Relaxed structures: ZnSiO3

Biaxial strain was applied to ZnSiO3 in the (010) plane. Positive strain is tensile. Indices refer to the conventional cell of the ordered crystal (C2/m). The atoms and the rest of the lattice relaxed, so that the only stress is the imposed one.

ZnSiO3 (C2/m), -0.8% biaxial strain in the (010) plane, relaxed in PBE (GPAW):
{"group": "C2/m", "cell": {"a": 12.215, "b": 2.872, "c": 5.774, "beta": 105.67}, "sites": [["O", "4i", 0.0226, 0.5, 0.272], ["O", "4i", 0.1722, 0, 0.1324], ["O", "4i", 0.1826, 0, 0.558], ["Si", "4i", 0.1632, 0.5, 0.3149], ["Zn", "4i", 0.0849, 0, 0.7886]]}

ZnSiO3 (C2/m), -1.6% biaxial strain in the (010) plane, relaxed in PBE (GPAW):
{"group": "C2/m", "cell": {"a": 12.117, "b": 2.886, "c": 5.727, "beta": 105.67}, "sites": [["O", "4i", 0.0225, 0.5, 0.2706], ["O", "4i", 0.1731, 0, 0.1311], ["O", "4i", 0.1823, 0, 0.5576], ["Si", "4i", 0.1638, 0.5, 0.3132], ["Zn", "4i", 0.0845, 0, 0.7877]]}

ZnSiO3 (C2/m), -2.4% biaxial strain in the (010) plane, relaxed in PBE (GPAW):
{"group": "C2/m", "cell": {"a": 12.018, "b": 2.9, "c": 5.681, "beta": 105.67}, "sites": [["O", "4i", 0.0224, 0.5, 0.2691], ["O", "4i", 0.1741, 0, 0.1298], ["O", "4i", 0.1819, 0, 0.5571], ["Si", "4i", 0.1644, 0.5, 0.3115], ["Zn", "4i", 0.084, 0, 0.7868]]}

ZnSiO3 (C2/m), -2.4% biaxial strain in the (010) plane, other dimensions held, relaxed in PBE (GPAW):
{"group": "C2/m", "cell": {"a": 12.018, "b": 2.86, "c": 5.681, "beta": 105.67}, "sites": [["O", "4i", 0.0221, 0.5, 0.268], ["O", "4i", 0.1751, 0, 0.13], ["O", "4i", 0.1815, 0, 0.5557], ["Si", "4i", 0.164, 0.5, 0.3125], ["Zn", "4i", 0.0854, 0, 0.7878]]}
